Crystal record: InGa4Al3Sb4As4 (Pm)

This crystal was derived from InGa4Al3As8 (Pm; itself made from GaAs by substitution) by replacing 50% of the As by Sb in an ordered pattern.

Method
Structure relaxed by PBEsol in our DFT code. Also run on that structure: the hybrid HSE06 (VASP). Relaxed separately: the machine-learned potential PET-OMat-S.

Computing times, on virtual CPUs of a shared Intel Xeon (Granite Rapids) server
Method | k-points | One run
PBEsol (our DFT code) | 4×7×2 | 3.5 min on 2 CPUs
r2SCAN+D3(BJ) (our DFT code) | 4×7×2 | 5.4 min on 2 CPUs
HSE06 (VASP) | 2×4×1 | not given
PET-OMat-S | n/a | under 1 s on 1 CPU
One run is the wall time to compute the 16-atom cell from scratch, at fixed geometry with those k-points, plus any analysis of its bands, orbitals and charges, which differs between methods.

Structure
The crystal is monoclinic (Pm). Its primitive cell in POSCAR format:
InGa4Al3Sb4As4
1.0
7.2877 0 -0.0049
0 4.2027 0
-2.4385 0 13.7606
Al Ga As Sb In
3 4 4 4 1
Direct
0.0148 0.5 0.5053
0.7659 0.5 0.7592
0.5157 0.5 0.0047
0.9877 0 0.9961
0.2588 0.5 0.2491
0.234 0 0.7487
0.7405 0 0.2433
0.1749 0 0.5669
0.6892 0 0.0615
0.4352 0 0.3015
0.9366 0 0.8155
0.4353 0.5 0.8127
0.1863 0.5 0.0598
0.9389 0.5 0.3125
0.7022 0.5 0.5695
0.484 0 0.4935

Stability
At 0 K, PET-OMat-S finds no imaginary vibration in a supercell of 32 atoms. Its PBEsol energy of mixing from InGa4Al3As8 and InGa4Al3Sb8 in the Pm structure is +29 meV/atom.

Properties
Band gap (eV): PBEsol gives 0.03, HSE06 gives 0.80
Formation energy (eV/atom): PBEsol gives −0.191, PET-OMat-S gives −0.223
Volume per atom (Å³): PBEsol gives 26.34, PET-OMat-S gives 27.54
Bulk modulus (GPa): PET-OMat-S gives 51

The PBEsol gap is so narrow that the bands may be crossed or inverted.